Relaxed structures: CrPd3As2

In CrPd3As2, every Pd atom was replaced by Ni or Pt. Each began in the structure of CrPd3As2, and the atoms and the lattice relaxed within its symmetry.

CrPd3As2 (Ibam), spin-polarized, unstable to distortion according to a learned potential, relaxed in PBEsol:
{"group": "Ibam", "cell": {"a": 5.563, "b": 12.383, "c": 5.276}, "sites": [["As", "8j", 0.2288, 0.127, 0], ["Cr", "4a", 0, 0, 0.25], ["Pd", "4b", 0, 0.5, 0.25], ["Pd", "8j", 0.2326, 0.1773, 0.5]]}

CrNi3As2 (Ibam), spin-polarized, unstable to distortion according to a learned potential, relaxed in PBEsol:
{"group": "Ibam", "cell": {"a": 5.172, "b": 11.681, "c": 4.933}, "sites": [["As", "8j", 0.2469, 0.358, 0.5], ["Cr", "4a", 0, 0, 0.25], ["Ni", "4b", 0, 0.5, 0.25], ["Ni", "8j", 0.2467, 0.1573, 0.5]]}

CrPt3As2 (Ibam), spin-polarized, not the ground state, unstable to distortion according to a learned potential, relaxed in PBEsol:
{"group": "Ibam", "cell": {"a": 5.732, "b": 12.064, "c": 5.388}, "sites": [["As", "8j", 0.2271, 0.1299, 0], ["Cr", "4a", 0, 0, 0.25], ["Pt", "4b", 0, 0.5, 0.25], ["Pt", "8j", 0.2218, 0.1718, 0.5]]}

CrNi3As2 (Ibam), held on the lattice of CrPd3As2, spin-polarized, relaxed in r2SCAN:
{"group": "Ibam", "cell": {"a": 5.635, "b": 12.51, "c": 5.362}, "sites": [["As", "8j", 0.2271, 0.3636, 0.5], ["Cr", "4a", 0, 0, 0.25], ["Ni", "4b", 0, 0.5, 0.25], ["Ni", "8j", 0.1992, 0.3344, 0]]}

CrNi3As2 (Ibam), held on the lattice of CrPd3As2, spin-polarized, relaxed in PBEsol:
{"group": "Ibam", "cell": {"a": 5.563, "b": 12.383, "c": 5.276}, "sites": [["As", "8j", 0.249, 0.3667, 0.5], ["Cr", "4a", 0, 0, 0.25], ["Ni", "4b", 0, 0.5, 0.25], ["Ni", "8j", 0.2481, 0.1476, 0.5]]}
